Relaxed structures: LaNiSi

In LaNiSi, a fraction x of the Ni atoms was replaced by Pt. Every composition used one cell of 12 atoms with 4 of these sites, and the atoms and the lattice relaxed.

LaNiSi (Fdd2), relaxed in r2SCAN (our DFT code):
{"group": "Fdd2", "cell": {"a": 5.925, "b": 5.928, "c": 13.958}, "sites": [["La", "8a", 0, 0, 0.2505], ["Ni", "8a", 0, 0, 0.6605], ["Si", "8a", 0, 0, 0.8298]]}

LaNiSi (Fdd2), relaxed in PBEsol (our DFT code):
{"group": "Fdd2", "cell": {"a": 5.854, "b": 5.857, "c": 13.809}, "sites": [["La", "8a", 0, 0, 0.2502], ["Ni", "8a", 0, 0, 0.6606], ["Si", "8a", 0, 0, 0.83]]}

LaNiSi (Fdd2), relaxed in r2SCAN+rVV10 (our DFT code):
{"group": "Fdd2", "cell": {"a": 5.904, "b": 5.906, "c": 13.915}, "sites": [["La", "8a", 0, 0, 0.2504], ["Ni", "8a", 0, 0, 0.6605], ["Si", "8a", 0, 0, 0.8299]]}

LaNiSi (Fdd2), relaxed in SCAN+rVV10 (VASP):
{"group": "Fdd2", "cell": {"a": 5.892, "b": 5.903, "c": 13.834}, "sites": [["La", "8a", 0, 0, 0.2508], ["Ni", "8a", 0, 0, 0.66], ["Si", "8a", 0, 0, 0.8299]]}

LaNiSi (Fdd2), relaxed in HSE06 (our DFT code):
{"group": "Fdd2", "cell": {"a": 5.907, "b": 5.909, "c": 13.973}, "sites": [["La", "8a", 0, 0, 0.2505], ["Ni", "8a", 0, 0, 0.6606], ["Si", "8a", 0, 0, 0.8297]]}

La4Ni3PtSi4 (C2), relaxed in PBEsol (our DFT code):
{"group": "C2", "cell": {"a": 5.887, "b": 13.988, "c": 5.887, "beta": 90.92}, "sites": [["La", "2a", 0, 0.9986, 0], ["La", "2b", 0, 0.4998, 0.5], ["La", "4c", 0.2447, 0.2514, 0.7501], ["Ni", "2a", 0, 0.5889, 0], ["Ni", "4c", 0.2492, 0.3388, 0.2485], ["Pt", "2b", 0, 0.0891, 0.5], ["Si", "2a", 0, 0.421, 0], ["Si", "2b", 0, 0.9136, 0.5], ["Si", "4c", 0.2383, 0.6727, 0.7587]]}

La2NiPtSi2 (Pc), relaxed in PBEsol (our DFT code):
{"group": "Pc", "cell": {"a": 5.919, "b": 5.925, "c": 7.665, "beta": 112.68}, "sites": [["La", "2a", 0.0059, 0.3731, 0.5], ["La", "2a", 0.4971, 0.1251, 0.0027], ["Ni", "2a", 0.5871, 0.3779, 0.676], ["Pt", "2a", 0.0893, 0.1258, 0.1785], ["Si", "2a", 0.4345, 0.3839, 0.3467], ["Si", "2a", 0.9044, 0.1365, 0.8329]]}

La2NiPtSi2 (Pc), relaxed in r2SCAN+rVV10 (our DFT code):
{"group": "Pc", "cell": {"a": 5.965, "b": 5.969, "c": 7.713, "beta": 112.64}, "sites": [["La", "2a", 0.0062, 0.3729, 0.5], ["La", "2a", 0.4965, 0.1246, 0.0023], ["Ni", "2a", 0.588, 0.3778, 0.6764], ["Pt", "2a", 0.0889, 0.1258, 0.1784], ["Si", "2a", 0.4348, 0.3845, 0.3468], ["Si", "2a", 0.9039, 0.1368, 0.8328]]}

La2NiPtSi2 (Pc), relaxed in SCAN+rVV10 (VASP):
{"group": "Pc", "cell": {"a": 5.951, "b": 5.954, "c": 7.673, "beta": 112.84}, "sites": [["La", "2a", 0.5025, 0.1257, 0.9982], ["La", "2a", 0.9944, 0.3732, 0.5006], ["Ni", "2a", 0.4131, 0.378, 0.3225], ["Pt", "2a", 0.9107, 0.1251, 0.8215], ["Si", "2a", 0.0936, 0.1353, 0.1665], ["Si", "2a", 0.5673, 0.382, 0.6539]]}

La2NiPtSi2 (Pc), relaxed in HSE06 (our DFT code):
{"group": "Pc", "cell": {"a": 5.964, "b": 5.968, "c": 7.742, "beta": 112.54}, "sites": [["La", "2a", 0.0051, 0.3731, 0.4998], ["La", "2a", 0.4975, 0.1258, 0.002], ["Ni", "2a", 0.588, 0.3776, 0.6762], ["Pt", "2a", 0.089, 0.1257, 0.1783], ["Si", "2a", 0.4329, 0.3828, 0.3465], ["Si", "2a", 0.906, 0.1354, 0.834]]}

La4NiPt3Si4 (C2), relaxed in PBEsol (our DFT code):
{"group": "C2", "cell": {"a": 5.951, "b": 14.317, "c": 5.951, "beta": 90.8}, "sites": [["La", "2a", 0, 0.0019, 0], ["La", "2b", 0, 0.5006, 0.5], ["La", "4c", 0.2449, 0.75, 0.7519], ["Ni", "2b", 0, 0.0875, 0.5], ["Pt", "2a", 0, 0.5898, 0], ["Pt", "4c", 0.25, 0.3381, 0.7477], ["Si", "2a", 0, 0.4199, 0], ["Si", "2b", 0, 0.9264, 0.5], ["Si", "4c", 0.238, 0.1672, 0.7389]]}

LaPtSi (Fdd2), relaxed in r2SCAN+rVV10 (our DFT code):
{"group": "Fdd2", "cell": {"a": 6.02, "b": 6.023, "c": 14.567}, "sites": [["La", "8a", 0, 0, 0.2495], ["Pt", "8a", 0, 0, 0.6617], ["Si", "8a", 0, 0, 0.8296]]}

LaPtSi (Fdd2), relaxed in SCAN+rVV10 (VASP):
{"group": "Fdd2", "cell": {"a": 6.004, "b": 6.011, "c": 14.419}, "sites": [["La", "8a", 0, 0, 0.2498], ["Pt", "8a", 0, 0, 0.6613], ["Si", "8a", 0, 0, 0.8297]]}

LaPtSi (Fdd2), relaxed in HSE06 (our DFT code):
{"group": "Fdd2", "cell": {"a": 6.018, "b": 6.022, "c": 14.621}, "sites": [["La", "8a", 0, 0, 0.2496], ["Pt", "8a", 0, 0, 0.6618], ["Si", "8a", 0, 0, 0.8294]]}
